Relaxed structures: Mg2Zn4S3Te3

In Mg2Zn4S3Te3, one Zn atom in 12 (next to 1 S and 3 Te) was replaced by Ga, In or Au. All runs used one cell of 36 atoms, in which the atoms and the lattice relaxed.

Ga substituting for Zn (next to 1 S and 3 Te) in Mg2Zn4S3Te3 (Cm), 1 in 12, relaxed in r2SCAN:
36
Lattice="-6.2489 3.6016 6.7697 -6.2549 -3.5997 -6.7761 0.0046 -7.2279 6.787" pbc="T T T"
Ga -4.197 -2.416 -3.256
Zn -6.263 -6.032 -3.187
Mg -8.375 -2.378 -3.144
S -6.18 -6.065 -0.86
S -4.237 -2.448 -0.919
S -8.344 -2.324 -0.733
Mg -8.342 -4.838 -0.256
Mg -2.058 -1.21 -0.271
Zn -6.232 -8.416 -0.235
Zn -4.179 -4.847 -0.228
Zn -10.447 -1.192 -0.248
Zn -6.261 -1.162 -0.234
Te -4.227 -4.769 2.446
Te -6.177 -1.174 2.439
Te -6.207 -8.376 2.489
Te -10.48 -1.195 2.477
Te -8.336 -4.898 2.575
Te -2.083 -1.273 2.555
Zn -10.449 -6.034 3.58
Zn -6.203 -5.991 3.582
Mg -2.091 -5.936 3.639
Mg -8.29 -2.386 3.627
Zn -4.192 -2.423 3.56
Zn -6.2 1.148 3.576
S -10.498 -6.072 5.919
S -6.167 -6.051 5.911
S -4.24 -2.46 5.896
S -6.172 1.136 5.906
S -8.315 -2.344 6.039
S -2.087 -5.935 6.052
Mg -8.337 -4.848 6.474
Zn -4.19 -4.793 6.583
Zn -6.212 -1.211 6.578
Te -6.173 -1.174 9.25
Te -4.242 -4.781 9.255
Te -8.312 -4.88 9.354

Ga substituting for Zn (next to 1 S and 3 Te) in Mg2Zn4S3Te3 (Cm), 1 in 12, relaxed in PBEsol:
36
Lattice="-6.2104 3.5787 6.7209 -6.2169 -3.577 -6.7277 0.0047 -7.1857 6.7402" pbc="T T T"
Zn -6.227 -5.996 -3.157
Ga -4.177 -2.403 -3.244
Mg -8.333 -2.361 -3.11
S -4.229 -2.445 -0.914
S -6.129 -6.038 -0.846
S -8.294 -2.296 -0.702
Mg -8.292 -4.812 -0.27
Mg -2.046 -1.207 -0.292
Zn -6.191 -8.366 -0.235
Zn -4.154 -4.814 -0.237
Zn -10.385 -1.184 -0.25
Zn -6.217 -1.158 -0.244
Te -4.206 -4.734 2.417
Te -6.128 -1.165 2.41
Te -6.175 -8.318 2.465
Te -2.072 -1.271 2.536
Te -10.422 -1.198 2.451
Te -8.285 -4.877 2.563
Zn -4.168 -2.41 3.54
Zn -10.388 -5.999 3.565
Zn -6.157 -5.955 3.561
Mg -2.08 -5.89 3.625
Mg -8.231 -2.367 3.61
Zn -6.161 1.136 3.555
S -10.448 -6.046 5.887
S -6.11 -6.027 5.873
S -4.228 -2.455 5.859
S -6.118 1.118 5.868
S -2.073 -5.884 6.036
S -8.263 -2.314 6.019
Mg -8.282 -4.822 6.403
Zn -4.163 -4.765 6.531
Zn -6.172 -1.204 6.526
Te -4.228 -4.747 9.183
Te -6.126 -1.164 9.179
Te -8.255 -4.853 9.289

In substituting for Zn (next to 1 S and 3 Te) in Mg2Zn4S3Te3 (Cm), 1 in 12, relaxed in r2SCAN:
36
Lattice="-6.2692 3.6125 6.8153 -6.2736 -3.6104 -6.8203 0.004 -7.2502 6.8324" pbc="T T T"
In -4.205 -2.416 -3.28
Zn -6.278 -6.071 -3.203
Mg -8.396 -2.384 -3.156
S -6.19 -6.072 -0.874
S -4.243 -2.452 -0.77
S -8.35 -2.331 -0.744
Zn -6.261 -8.438 -0.293
Mg -8.363 -4.851 -0.251
Zn -10.477 -1.206 -0.304
Zn -4.194 -4.865 -0.171
Zn -6.281 -1.163 -0.176
Mg -2.053 -1.209 -0.208
Te -6.323 -8.343 2.424
Te -10.516 -1.307 2.413
Te -4.248 -4.794 2.503
Te -6.202 -1.171 2.497
Te -8.369 -4.897 2.599
Te -2.086 -1.281 2.614
Zn -10.485 -6.054 3.588
Zn -6.245 -6.006 3.616
Zn -4.209 -2.434 3.604
Zn -6.198 1.166 3.601
Mg -2.093 -5.959 3.667
Mg -8.327 -2.388 3.661
S -10.535 -6.093 5.938
S -6.187 -6.087 5.946
S -4.255 -2.468 5.947
S -6.205 1.145 5.932
S -2.102 -5.969 6.08
S -8.356 -2.338 6.074
Mg -8.36 -4.858 6.464
Zn -4.208 -4.815 6.625
Zn -6.238 -1.212 6.619
Te -8.233 -4.838 9.329
Te -4.236 -4.8 9.311
Te -6.202 -1.187 9.306

In substituting for Zn (next to 1 S and 3 Te) in Mg2Zn4S3Te3 (Cm), 1 in 12, relaxed in PBEsol:
36
Lattice="-6.2297 3.5881 6.765 -6.2336 -3.5863 -6.7695 0.0035 -7.2057 6.784" pbc="T T T"
In -4.178 -2.399 -3.279
Zn -6.241 -6.036 -3.171
Mg -8.349 -2.371 -3.117
S -6.139 -6.045 -0.859
S -4.234 -2.448 -0.777
S -8.3 -2.303 -0.709
Zn -6.22 -8.387 -0.288
Mg -8.312 -4.826 -0.258
Zn -10.412 -1.197 -0.301
Zn -4.17 -4.83 -0.182
Zn -6.236 -1.159 -0.188
Mg -2.041 -1.207 -0.226
Te -6.295 -8.28 2.403
Te -10.458 -1.314 2.391
Te -4.229 -4.758 2.472
Te -6.149 -1.16 2.465
Te -8.318 -4.87 2.594
Te -2.075 -1.283 2.596
Zn -10.423 -6.018 3.575
Zn -6.199 -5.967 3.597
Mg -8.265 -2.36 3.645
Zn -4.186 -2.422 3.584
Zn -6.155 1.157 3.578
Mg -2.084 -5.911 3.651
S -10.484 -6.066 5.906
S -6.128 -6.06 5.909
S -4.243 -2.463 5.909
S -6.148 1.126 5.892
S -2.088 -5.916 6.062
S -8.301 -2.306 6.055
Mg -8.305 -4.831 6.386
Zn -4.181 -4.785 6.575
Zn -6.197 -1.204 6.568
Te -4.214 -4.764 9.238
Te -6.156 -1.18 9.233
Te -8.167 -4.806 9.255

Au substituting for Zn (next to 1 S and 3 Te) in Mg2Zn4S3Te3 (Cm), 1 in 12, relaxed in r2SCAN:
36
Lattice="-6.2269 3.5084 6.8641 -6.1864 -3.5449 -6.8074 -0.0515 -7.1188 6.8711" pbc="T T T"
Zn -6.17 -5.865 -3.223
Mg -8.162 -2.352 -3.152
Au -3.664 -2.101 -2.786
S -6.174 -6 -0.873
S -8.33 -2.305 -0.73
S -4.365 -2.493 -0.576
Mg -2.165 -1.265 -0.339
Mg -8.318 -4.792 -0.195
Zn -6.238 -8.298 -0.122
Zn -4.236 -4.811 -0.089
Zn -10.415 -1.212 -0.132
Zn -6.289 -1.191 -0.086
Te -6.049 -8.371 2.512
Te -10.487 -1.027 2.509
Te -8.295 -4.82 2.649
Te -4.243 -4.78 2.556
Te -2.125 -1.285 2.557
Te -6.21 -1.188 2.556
Zn -6.209 -6.051 3.64
Zn -10.415 -5.973 3.616
Zn -4.197 -2.421 3.618
Zn -6.111 1.159 3.606
Mg -2.062 -5.9 3.681
Mg -8.402 -2.28 3.696
S -6.167 1.101 5.937
S -10.516 -6.028 5.952
S -6.185 -6.036 5.979
S -4.283 -2.461 5.963
S -2.125 -5.866 6.092
S -8.356 -2.312 6.111
Mg -8.359 -4.821 6.494
Zn -4.216 -4.782 6.662
Zn -6.243 -1.206 6.655
Te -8.16 -4.796 9.297
Te -4.17 -4.762 9.323
Te -6.183 -1.155 9.315

Au substituting for Zn (next to 1 S and 3 Te) in Mg2Zn4S3Te3 (Cm), 1 in 12, relaxed in PBEsol:
36
Lattice="-6.193 3.4849 6.8166 -6.1456 -3.5081 -6.7606 -0.0436 -7.0625 6.8261" pbc="T T T"
Zn -6.132 -5.807 -3.193
Mg -8.084 -2.315 -3.123
Au -3.639 -2.091 -2.779
S -6.125 -5.949 -0.863
S -8.284 -2.264 -0.704
S -4.349 -2.469 -0.578
Mg -2.148 -1.259 -0.367
Mg -8.267 -4.747 -0.195
Zn -6.195 -8.223 -0.119
Zn -4.208 -4.766 -0.089
Zn -10.352 -1.188 -0.132
Zn -6.252 -1.171 -0.088
Te -5.955 -8.302 2.497
Te -4.219 -4.741 2.534
Te -2.114 -1.278 2.531
Te -6.168 -1.183 2.533
Te -10.446 -0.971 2.491
Te -8.242 -4.77 2.645
Zn -6.174 -6 3.622
Zn -10.357 -5.917 3.593
Zn -4.17 -2.401 3.6
Zn -6.048 1.147 3.585
Mg -2.047 -5.86 3.667
Mg -8.374 -2.228 3.68
S -10.469 -5.978 5.912
S -6.134 -5.987 5.944
S -4.271 -2.445 5.926
S -6.117 1.089 5.897
S -2.108 -5.806 6.075
S -8.308 -2.273 6.093
Mg -8.311 -4.779 6.423
Zn -4.19 -4.741 6.614
Zn -6.207 -1.193 6.605
Te -8.078 -4.768 9.226
Te -6.143 -1.136 9.245
Te -4.123 -4.724 9.253
